Relaxed structures: Ga2Al2P3As

A uniaxial stress strained Ga2Al2P3As along [100]. Positive strain is tensile. Indices refer to the conventional cell of the ordered crystal (Pm). On the hexagonal axes of the simpler crystal in which P and As aren't told apart, [100] is of the type <10-10>. The atoms and the rest of the lattice relaxed, so that the only stress is the imposed one.

Ga2Al2P3As (Pm), +1.2% uniaxial strain along [100], relaxed in PBEsol (VASP):
{"group": "Pm", "cell": {"a": 6.825, "b": 3.881, "c": 12.883, "beta": 99.91}, "sites": [["Al", "1a", 0.5004, 0, 0.5011], ["Al", "1a", 0.7421, 0, 0.2475], ["Al", "1b", 0.0005, 0.5, 0.5042], ["Al", "1b", 0.2551, 0.5, 0.2484], ["As", "1b", 0.4382, 0.5, 0.8124], ["As", "1b", 0.9386, 0.5, 0.3122], ["Ga", "1a", 0.2421, 0, 0.7483], ["Ga", "1a", 0.9999, 0, 0.9998], ["Ga", "1b", 0.5002, 0.5, 0.0033], ["Ga", "1b", 0.7556, 0.5, 0.7494], ["P", "1a", 0.1883, 0, 0.5625], ["P", "1a", 0.4376, 0, 0.3126], ["P", "1a", 0.6878, 0, 0.0615], ["P", "1a", 0.9378, 0, 0.8125], ["P", "1b", 0.1874, 0.5, 0.0615], ["P", "1b", 0.6882, 0.5, 0.5628]]}

Ga2Al2P3As (Pm), +2.4% uniaxial strain along [100], relaxed in PBEsol (VASP):
{"group": "Pm", "cell": {"a": 6.906, "b": 3.868, "c": 12.849, "beta": 99.8}, "sites": [["Al", "1a", 0.5, 0, 0.5014], ["Al", "1a", 0.7415, 0, 0.2478], ["Al", "1b", 0.0001, 0.5, 0.5043], ["Al", "1b", 0.2545, 0.5, 0.2487], ["As", "1b", 0.4388, 0.5, 0.8121], ["As", "1b", 0.9389, 0.5, 0.3119], ["Ga", "1a", 0.2418, 0, 0.7485], ["Ga", "1a", 0.9994, 0, 0.0002], ["Ga", "1b", 0.4997, 0.5, 0.0035], ["Ga", "1b", 0.7554, 0.5, 0.7495], ["P", "1a", 0.1887, 0, 0.5622], ["P", "1a", 0.438, 0, 0.3124], ["P", "1a", 0.688, 0, 0.0614], ["P", "1a", 0.9384, 0, 0.8124], ["P", "1b", 0.1878, 0.5, 0.0614], ["P", "1b", 0.6889, 0.5, 0.5625]]}

Ga2Al2P3As (Pm), +3.6% uniaxial strain along [100], relaxed in PBEsol (VASP):
{"group": "Pm", "cell": {"a": 6.987, "b": 3.856, "c": 12.816, "beta": 99.71}, "sites": [["Al", "1a", 0.4997, 0, 0.5016], ["Al", "1a", 0.741, 0, 0.2482], ["Al", "1b", 0.254, 0.5, 0.2489], ["Al", "1b", 0.9998, 0.5, 0.5044], ["As", "1b", 0.4392, 0.5, 0.8118], ["As", "1b", 0.9393, 0.5, 0.3115], ["Ga", "1a", 0.2415, 0, 0.7487], ["Ga", "1a", 0.9991, 0, 0.0005], ["Ga", "1b", 0.4993, 0.5, 0.0037], ["Ga", "1b", 0.7552, 0.5, 0.7497], ["P", "1a", 0.189, 0, 0.5619], ["P", "1a", 0.4384, 0, 0.3122], ["P", "1a", 0.6881, 0, 0.0612], ["P", "1a", 0.9388, 0, 0.8122], ["P", "1b", 0.1882, 0.5, 0.0612], ["P", "1b", 0.6894, 0.5, 0.5622]]}

Ga2Al2P3As (Pm), +3.6% uniaxial strain along [100], other dimensions held, relaxed in PBEsol (VASP):
{"group": "Pm", "cell": {"a": 6.987, "b": 3.895, "c": 12.93, "beta": 100.39}, "sites": [["Al", "1a", 0.4993, 0, 0.5015], ["Al", "1a", 0.7413, 0, 0.2481], ["Al", "1b", 0.2543, 0.5, 0.2489], ["Al", "1b", 0.9995, 0.5, 0.5044], ["As", "1b", 0.439, 0.5, 0.8119], ["As", "1b", 0.9394, 0.5, 0.3117], ["Ga", "1a", 0.2415, 0, 0.7486], ["Ga", "1a", 0.9995, 0, 0.0003], ["Ga", "1b", 0.4997, 0.5, 0.0036], ["Ga", "1b", 0.755, 0.5, 0.7495], ["P", "1a", 0.1885, 0, 0.5621], ["P", "1a", 0.4385, 0, 0.3122], ["P", "1a", 0.6884, 0, 0.0615], ["P", "1a", 0.9387, 0, 0.8122], ["P", "1b", 0.1885, 0.5, 0.0614], ["P", "1b", 0.6889, 0.5, 0.5622]]}
